Relaxed structures: Ta2V3Mn

The amount of Ti in Ta2V3Mn was varied, by putting it in place of one Ta atom in cells of 24 and 12 atoms. In each cell the atoms and the lattice relaxed.

Ti substituting for Ta in Ta2V3Mn (R-3m), 12.5% Ti, relaxed in PBEsol:
{"group": "R3m", "cell": {"a": 9.936, "c": 11.874}, "sites": [["Mn", "3a", 0, 0, 0.9997], ["Mn", "9b", 0.1667, 0.3334, 0.3335], ["Ta", "3a", 0, 0, 0.3748], ["Ta", "9b", 0.0003, 0.5001, 0.3744], ["Ta", "9b", 0.0005, 0.5002, 0.6255], ["Ti", "3a", 0, 0, 0.6253], ["V", "9b", 0.0834, 0.1667, 0.1668], ["V", "9b", 0.1668, 0.0834, 0.8322], ["V", "18c", 0.0839, 0.4171, 0.1672]]}

Ti substituting for Ta in Ta2V3Mn (R-3m), 12.5% Ti, relaxed in r2SCAN:
{"group": "R3m", "cell": {"a": 10.023, "c": 11.901}, "sites": [["Mn", "3a", 0, 0, 0.9997], ["Mn", "9b", 0, 0.5, 0.0001], ["Ta", "3a", 0, 0, 0.375], ["Ta", "9b", 0.0002, 0.5001, 0.3747], ["Ta", "9b", 0.0005, 0.5003, 0.6253], ["Ti", "3a", 0, 0, 0.6251], ["V", "9b", 0.0834, 0.1667, 0.1668], ["V", "9b", 0.1669, 0.0834, 0.8322], ["V", "18c", 0.0839, 0.4171, 0.1671]]}

Ti substituting for Ta in Ta2V3Mn (R-3m), 25% Ti, relaxed in PBEsol:
12
Lattice="-2.4843 4.3029 0 2.4843 4.3029 0 0 -2.8686 -7.8848" pbc="T T T"
Mn 0 -2.869 -7.882
Ta 0 0 -7.402
V -1.241 2.152 -5.924
V 1.241 2.152 -5.924
V 0 4.302 -5.924
Ta 0 0 -4.428
Mn 0 2.869 -3.944
Ta 0 5.737 -3.452
V 0 1.434 -1.961
V -1.242 3.586 -1.961
V 1.242 3.586 -1.961
Ti 0 5.737 -0.489

Ti substituting for Ta in Ta2V3Mn (R-3m), 25% Ti, relaxed in r2SCAN:
12
Lattice="-2.5062 4.3408 0 2.5062 4.3408 0 0 -2.8939 -7.9021" pbc="T T T"
Mn 0 -2.894 -7.9
Ta 0 0 -7.414
V -1.252 2.171 -5.937
V 1.252 2.171 -5.937
V 0 4.34 -5.937
Ta 0 0 -4.442
Mn 0 2.894 -3.953
Ta 0 5.788 -3.457
V 0 1.446 -1.965
V -1.254 3.618 -1.965
V 1.254 3.618 -1.965
Ti 0 5.788 -0.491
